Monoclinic Hf2Ti2Ge3 from first principles

This crystal was modelled from Hf2Ti2C3 (C2/m) by replacing C by Ge.

How was it computed?
The geometry is from r2SCAN (VASP, 520 eV cutoff) under symmetry constraints. Values from the machine-learned potential MACE-MPA-0 and SOGGA (VASP) follow a separate relaxation.

Computing times, on virtual CPUs of a shared Intel Xeon server
Method | k-points | One run
r2SCAN (VASP) | 10×10×6 | not given
r2SCAN (GPAW) | 10×10×6 | 6.6 min on 8 CPUs
SOGGA (VASP) | 10×10×6 | not given
MACE-MPA-0 | n/a | under 1 s on 1 CPU
One run is the wall time to compute the 7-atom cell from scratch, at fixed geometry with those k-points, plus any analysis of its bands, orbitals and charges, which differs between methods.

The cell's proportions changed by 39% as it relaxed. SOGGA is a GGA for solids, which keeps the gradient expansion to second order. The density of states is a broadened average over interpolated bands, and can be 20% or more from the value at the Fermi level itself.

What does the calculation predict?
Property | r2SCAN | MACE-MPA-0 | SOGGA
Formation energy (eV/atom) | −0.502 | −0.466 | −0.575
Volume per atom (Å³) | 17.68 | 17.68 | 17.18
Bulk modulus (GPa) | n/a | 135 | n/a
Density of states at E_F (states/eV per atom) | 0.48 | n/a | 0.53

It has no band gap in r2SCAN, and the states at the Fermi level are mainly Ti d and Hf d.

What is known of its stability?
At 0 K, MACE-MPA-0 finds no imaginary vibration in a supercell of 56 atoms.

Where are the atoms?
Monoclinic, C2/m (No. 12), with a = 10.179 Å, b = 3.732 Å, c = 6.924 Å, β = 109.8°
Ge 2a (0, 0, 0), 4i (0.6844, 0, 0.208)
Ti 4i (0.1240, 0, 0.432)
Hf 4i (0.3855, 0, 0.222)